Relaxed structures: HfPdSn

In HfPdSn, one Hf atom in 12 was replaced by Sc, Zr or Mo. All runs used one cell of 36 atoms, in which the atoms and the lattice relaxed.

HfPdSn (P63mc), relaxed in HSE06:
{"group": "P6_3mc", "cell": {"a": 4.474, "c": 6.879}, "sites": [["Hf", "2a", 0, 0, 0.499], ["Pd", "2b", "1/3", "2/3", 0.8442], ["Sn", "2b", "1/3", "2/3", 0.2368]]}

Sc substituting for Hf in HfPdSn (P63mc), 1 in 12, relaxed in r2SCAN:
{"group": "P31m", "cell": {"a": 7.74, "c": 13.875}, "sites": [["Hf", "1a", 0, 0, 0.2487], ["Hf", "1a", 0, 0, 0.7504], ["Hf", "1a", 0, 0, 0.9992], ["Hf", "2b", "1/3", "2/3", 0.25], ["Hf", "2b", "1/3", "2/3", 0.4981], ["Hf", "2b", "1/3", "2/3", 0.748], ["Hf", "2b", "1/3", "2/3", 0.9993], ["Pd", "3c", 0, 0.3327, 0.9241], ["Pd", "3c", 0, 0.3383, 0.4213], ["Pd", "3c", 0, 0.6662, 0.1725], ["Pd", "3c", 0, 0.6673, 0.6748], ["Sc", "1a", 0, 0, 0.5003], ["Sn", "3c", 0, 0.3332, 0.1183], ["Sn", "3c", 0, 0.3339, 0.6168], ["Sn", "3c", 0, 0.6658, 0.8684], ["Sn", "3c", 0, 0.6702, 0.3674]]}

Sc substituting for Hf in HfPdSn (P63mc), 1 in 12, relaxed in PBEsol:
{"group": "P31m", "cell": {"a": 7.712, "c": 13.598}, "sites": [["Hf", "1a", 0, 0, 0.0004], ["Hf", "1a", 0, 0, 0.2501], ["Hf", "1a", 0, 0, 0.7515], ["Hf", "2b", "1/3", "2/3", 0.0005], ["Hf", "2b", "1/3", "2/3", 0.2511], ["Hf", "2b", "1/3", "2/3", 0.4994], ["Hf", "2b", "1/3", "2/3", 0.7493], ["Pd", "3c", 0, 0.3328, 0.9216], ["Pd", "3c", 0, 0.3377, 0.4187], ["Pd", "3c", 0, 0.6663, 0.17], ["Pd", "3c", 0, 0.667, 0.6723], ["Sc", "1a", 0, 0, 0.5016], ["Sn", "3c", 0, 0.3332, 0.1197], ["Sn", "3c", 0, 0.3336, 0.6178], ["Sn", "3c", 0, 0.6659, 0.8696], ["Sn", "3c", 0, 0.67, 0.3688]]}

Sc substituting for Hf in HfPdSn (P63mc), 1 in 12, relaxed in HSE06:
{"group": "P31m", "cell": {"a": 7.734, "c": 13.833}, "sites": [["Hf", "1a", 0, 0, 0.0003], ["Hf", "1a", 0, 0, 0.2504], ["Hf", "1a", 0, 0, 0.7511], ["Hf", "2b", "1/3", "2/3", 0.0004], ["Hf", "2b", "1/3", "2/3", 0.251], ["Hf", "2b", "1/3", "2/3", 0.4994], ["Hf", "2b", "1/3", "2/3", 0.7491], ["Pd", "3c", 0, 0.3327, 0.9229], ["Pd", "3c", 0, 0.3372, 0.4202], ["Pd", "3c", 0, 0.6664, 0.1712], ["Pd", "3c", 0, 0.6671, 0.6736], ["Sc", "1a", 0, 0, 0.5012], ["Sn", "3c", 0, 0.3332, 0.1185], ["Sn", "3c", 0, 0.3339, 0.6169], ["Sn", "3c", 0, 0.6659, 0.8685], ["Sn", "3c", 0, 0.6693, 0.3674]]}

Zr substituting for Hf in HfPdSn (P63mc), 1 in 12, relaxed in r2SCAN:
{"group": "P31m", "cell": {"a": 7.76, "c": 13.803}, "sites": [["Hf", "1a", 0, 0, 0.2472], ["Hf", "1a", 0, 0, 0.7491], ["Hf", "1a", 0, 0, 0.9984], ["Hf", "2b", "1/3", "2/3", 0.2486], ["Hf", "2b", "1/3", "2/3", 0.4981], ["Hf", "2b", "1/3", "2/3", 0.7485], ["Hf", "2b", "1/3", "2/3", 0.9985], ["Pd", "3c", 0, 0.3332, 0.9234], ["Pd", "3c", 0, 0.3372, 0.4228], ["Pd", "3c", 0, 0.6662, 0.1731], ["Pd", "3c", 0, 0.6675, 0.6735], ["Sn", "3c", 0, 0.3332, 0.1184], ["Sn", "3c", 0, 0.3345, 0.6184], ["Sn", "3c", 0, 0.6664, 0.8685], ["Sn", "3c", 0, 0.669, 0.3682], ["Zr", "1a", 0, 0, 0.4993]]}

Zr substituting for Hf in HfPdSn (P63mc), 1 in 12, relaxed in PBEsol:
{"group": "P31m", "cell": {"a": 7.733, "c": 13.514}, "sites": [["Hf", "1a", 0, 0, 0.2488], ["Hf", "1a", 0, 0, 0.7504], ["Hf", "1a", 0, 0, 0.9998], ["Hf", "2b", "1/3", "2/3", 0.25], ["Hf", "2b", "1/3", "2/3", 0.4997], ["Hf", "2b", "1/3", "2/3", 0.75], ["Hf", "2b", "1/3", "2/3", 0.9999], ["Pd", "3c", 0, 0.3333, 0.9206], ["Pd", "3c", 0, 0.337, 0.4199], ["Pd", "3c", 0, 0.6664, 0.1704], ["Pd", "3c", 0, 0.6671, 0.6707], ["Sn", "3c", 0, 0.3333, 0.1197], ["Sn", "3c", 0, 0.334, 0.6196], ["Sn", "3c", 0, 0.6665, 0.8698], ["Sn", "3c", 0, 0.6691, 0.3697], ["Zr", "1a", 0, 0, 0.5008]]}

Zr substituting for Hf in HfPdSn (P63mc), 1 in 12, relaxed in HSE06:
{"group": "P31m", "cell": {"a": 7.752, "c": 13.758}, "sites": [["Hf", "1a", 0, 0, 0.2486], ["Hf", "1a", 0, 0, 0.7499], ["Hf", "1a", 0, 0, 0.9994], ["Hf", "2b", "1/3", "2/3", 0.2497], ["Hf", "2b", "1/3", "2/3", 0.4995], ["Hf", "2b", "1/3", "2/3", 0.7497], ["Hf", "2b", "1/3", "2/3", 0.9996], ["Pd", "3c", 0, 0.3333, 0.9221], ["Pd", "3c", 0, 0.3366, 0.4216], ["Pd", "3c", 0, 0.6663, 0.1721], ["Pd", "3c", 0, 0.667, 0.6721], ["Sn", "3c", 0, 0.3332, 0.1184], ["Sn", "3c", 0, 0.3338, 0.6184], ["Sn", "3c", 0, 0.6666, 0.8685], ["Sn", "3c", 0, 0.6688, 0.3685], ["Zr", "1a", 0, 0, 0.5001]]}

Mo substituting for Hf in HfPdSn (P63mc), 1 in 12, relaxed in r2SCAN:
{"group": "P31m", "cell": {"a": 7.787, "c": 13.472}, "sites": [["Hf", "1a", 0, 0, 0.2558], ["Hf", "1a", 0, 0, 0.7398], ["Hf", "1a", 0, 0, 0.9988], ["Hf", "2b", "1/3", "2/3", 0.2509], ["Hf", "2b", "1/3", "2/3", 0.4998], ["Hf", "2b", "1/3", "2/3", 0.7485], ["Hf", "2b", "1/3", "2/3", 0.9995], ["Mo", "1a", 0, 0, 0.5033], ["Pd", "3c", 0, 0.3346, 0.9216], ["Pd", "3c", 0, 0.3405, 0.4186], ["Pd", "3c", 0, 0.6621, 0.6669], ["Pd", "3c", 0, 0.6668, 0.1751], ["Sn", "3c", 0, 0.3263, 0.6154], ["Sn", "3c", 0, 0.3331, 0.1214], ["Sn", "3c", 0, 0.6686, 0.8672], ["Sn", "3c", 0, 0.6731, 0.3754]]}

Mo substituting for Hf in HfPdSn (P63mc), 1 in 12, relaxed in PBEsol:
{"group": "P31m", "cell": {"a": 7.764, "c": 13.165}, "sites": [["Hf", "1a", 0, 0, 0.0005], ["Hf", "1a", 0, 0, 0.2574], ["Hf", "1a", 0, 0, 0.743], ["Hf", "2b", "1/3", "2/3", 0.001], ["Hf", "2b", "1/3", "2/3", 0.2526], ["Hf", "2b", "1/3", "2/3", 0.5012], ["Hf", "2b", "1/3", "2/3", 0.7498], ["Mo", "1a", 0, 0, 0.5056], ["Pd", "3c", 0, 0.3338, 0.9184], ["Pd", "3c", 0, 0.3401, 0.4151], ["Pd", "3c", 0, 0.6629, 0.6633], ["Pd", "3c", 0, 0.6667, 0.172], ["Sn", "3c", 0, 0.3265, 0.6169], ["Sn", "3c", 0, 0.333, 0.123], ["Sn", "3c", 0, 0.6678, 0.8685], ["Sn", "3c", 0, 0.6736, 0.3775]]}

Mo substituting for Hf in HfPdSn (P63mc), 1 in 12, relaxed in HSE06:
{"group": "P31m", "cell": {"a": 7.782, "c": 13.41}, "sites": [["Hf", "1a", 0, 0, 0.0002], ["Hf", "1a", 0, 0, 0.2591], ["Hf", "1a", 0, 0, 0.7396], ["Hf", "2b", "1/3", "2/3", 0.0008], ["Hf", "2b", "1/3", "2/3", 0.2519], ["Hf", "2b", "1/3", "2/3", 0.5005], ["Hf", "2b", "1/3", "2/3", 0.7496], ["Mo", "1a", 0, 0, 0.5061], ["Pd", "3c", 0, 0.3345, 0.9202], ["Pd", "3c", 0, 0.3402, 0.4169], ["Pd", "3c", 0, 0.6618, 0.665], ["Pd", "3c", 0, 0.667, 0.174], ["Sn", "3c", 0, 0.3259, 0.615], ["Sn", "3c", 0, 0.3331, 0.1218], ["Sn", "3c", 0, 0.6686, 0.867], ["Sn", "3c", 0, 0.6728, 0.3765]]}
